Relaxed structures: CdZnW2O8

A uniaxial stress strained CdZnW2O8 along [100]. Positive strain is tensile. Indices refer to the conventional cell of the ordered crystal (P2). The atoms and the rest of the lattice relaxed, so that the only stress is the imposed one.

CdZnW2O8 (P2), -1.2% uniaxial strain along [100], relaxed in PBEsol (VASP):
{"group": "P2", "cell": {"a": 4.78, "b": 5.874, "c": 5.02, "beta": 90.95}, "sites": [["Cd", "1c", 0.5, 0.3239, 0], ["O", "2e", 0.2012, 0.0941, 0.1897], ["O", "2e", 0.2205, 0.8928, 0.6908], ["O", "2e", 0.2514, 0.3745, 0.6279], ["O", "2e", 0.2524, 0.6351, 0.1598], ["W", "1a", 0, 0.8216, 0], ["W", "1b", 0, 0.173, 0.5], ["Zn", "1d", 0.5, 0.6886, 0.5]]}

CdZnW2O8 (P2), +1.2% uniaxial strain along [100], relaxed in PBEsol (VASP):
{"group": "P2", "cell": {"a": 4.896, "b": 5.814, "c": 4.988, "beta": 91.08}, "sites": [["Cd", "1c", 0.5, 0.3193, 0], ["O", "2e", 0.1972, 0.0949, 0.1891], ["O", "2e", 0.2167, 0.8922, 0.6904], ["O", "2e", 0.2497, 0.3763, 0.6287], ["O", "2e", 0.2516, 0.6336, 0.1595], ["W", "1a", 0, 0.8187, 0], ["W", "1b", 0, 0.1758, 0.5], ["Zn", "1d", 0.5, 0.6923, 0.5]]}

CdZnW2O8 (P2), +2.4% uniaxial strain along [100], relaxed in PBEsol (VASP):
{"group": "P2", "cell": {"a": 4.954, "b": 5.786, "c": 4.971, "beta": 91.14}, "sites": [["Cd", "1c", 0.5, 0.317, 0], ["O", "2e", 0.1953, 0.0953, 0.1888], ["O", "2e", 0.2148, 0.8919, 0.6902], ["O", "2e", 0.2488, 0.3771, 0.6294], ["O", "2e", 0.2512, 0.6329, 0.1595], ["W", "1a", 0, 0.8173, 0], ["W", "1b", 0, 0.1772, 0.5], ["Zn", "1d", 0.5, 0.6943, 0.5]]}

CdZnW2O8 (P2), +2.4% uniaxial strain along [100], other dimensions held, relaxed in PBEsol (VASP):
{"group": "P2", "cell": {"a": 4.954, "b": 5.843, "c": 5.004, "beta": 91.04}, "sites": [["Cd", "1c", 0.5, 0.3192, 0], ["O", "2e", 0.195, 0.0951, 0.189], ["O", "2e", 0.2143, 0.8911, 0.6903], ["O", "2e", 0.2484, 0.3731, 0.6293], ["O", "2e", 0.2507, 0.6354, 0.1586], ["W", "1a", 0, 0.819, 0], ["W", "1b", 0, 0.1754, 0.5], ["Zn", "1d", 0.5, 0.697, 0.5]]}
